Monoclinic Tm3Nd9Fe2Bi4 from first principles

The starting structure is that of Er3Ho9Mn2Bi4 (Pm), with Er replaced by Tm, Mn replaced by Fe, and Ho replaced by Nd.

VASP relaxed the atoms and the lattice in PBE, with PBE PAW potentials (Fe_pv, Nd_3, Tm_3, Bi), a 520 eV cutoff, Gaussian smearing of 0.1 eV and 3×6×2 k-points along the computed cell's own vectors. The spins are collinear and spin–orbit coupling is left out, so no moment has an orbital part. An atom's moment is the part within a sphere round it, so the atoms' moments needn't add up to the cell's. In a test, such moments on V to Ni lay typically 0.2 to 0.4 μB from measured ordered moments. In a test, a search of spin orders like the one below ended with antiparallel spins for three in four known antiferromagnets, and with parallel ones for seven in eight ferromagnets.

Computing times, on virtual CPUs of a shared Intel Xeon server
Method | k-points | Work | Runs | Total CPU time
PBE (VASP) | 3×6×2 | 1 cell of 18 atoms, relaxed | 6 | 8.4 h
A total includes any relaxation, mostly from another method's geometry, and further runs for band edges, spin states, other properties or references, whose cells and meshes can differ.

The 4f electrons of Nd are frozen in the core, as in Nd³⁺, so no computed moment includes theirs. By Hund's rules the free ion has 3.27 μB, from spin and orbit together, and a crystal's field can lower that. The 4f electrons of Tm are frozen in the core, as in Tm³⁺, so no computed moment includes theirs. By Hund's rules the free ion has 7 μB, from spin and orbit together, and a crystal's field can lower that. The PBE formation energy is against the pure elements, each relaxed by the same method, and has no fitted corrections. In a test on known compounds, such values lay typically 0.05 eV per atom from measured enthalpies, and over 0.18 in one case of ten. It doesn't show whether the crystal is stable against other compounds.

Net spin moment of the 18-atom cell, without the 4f electrons of Nd and Tm: PBE gives 0.89 μB
Formation energy: PBE gives −0.361 eV/atom
Volume: PBE gives 29.78 Å³ per atom

In PBE the state given has parallel spins, and no gap or one of under 0.1 eV. Its spins started with sizes of 3 μB on Fe. The crystal was first relaxed from a start with parallel spins, and one other pattern of signs was then tried at that geometry. The first state is the one given. The other had antiparallel spins that don't cancel, with a net moment of 0.10 μB for this cell, and lay within 1 meV per atom of Fe of it, above or below. So small a difference leaves the true order open. The relaxation kept the symmetry of the atoms and their starting spins. Any distortions of under 0.02 Å were then averaged out.

The crystal is monoclinic (Pm). Its 18-atom cell in JSON:
{"lattice_angstrom": [[8.627, 0.0, 0.0059], [0.0, 4.1782, 0.0], [0.0093, 0.0, 14.8696]], "species": ["Fe", "Fe", "Nd", "Nd", "Nd", "Nd", "Nd", "Nd", "Nd", "Nd", "Nd", "Tm", "Tm", "Tm", "Bi", "Bi", "Bi", "Bi"], "fractional": [[0.9912, 0.5, 0.0172], [0.4746, 0.5, 0.4948], [0.7116, 0.5, 0.7048], [0.7011, 0.5, 0.297], [0.2104, 0.5, 0.7939], [0.2296, 0.0, 0.9992], [0.7273, 0.0, 0.4991], [0.3797, 0.0, 0.3771], [0.8903, 0.0, 0.8861], [0.8742, 0.0, 0.1236], [0.3877, 0.0, 0.619], [0.1102, 0.5, 0.499], [0.6083, 0.5, 0.9996], [0.1918, 0.5, 0.1937], [0.0053, 0.0, 0.3359], [0.5087, 0.0, 0.8388], [0.4914, 0.0, 0.1605], [0.0065, 0.0, 0.6607]]}

Spin moments in μB, without the 4f electrons of Nd and Tm, in the same order of atoms:
PBE: 1.66 1.74 −0.04 −0.06 −0.04 −0.15 −0.14 −0.15 −0.12 −0.11 −0.14 −0.15 −0.09 −0.13 0.00 0.00 0.00 0.00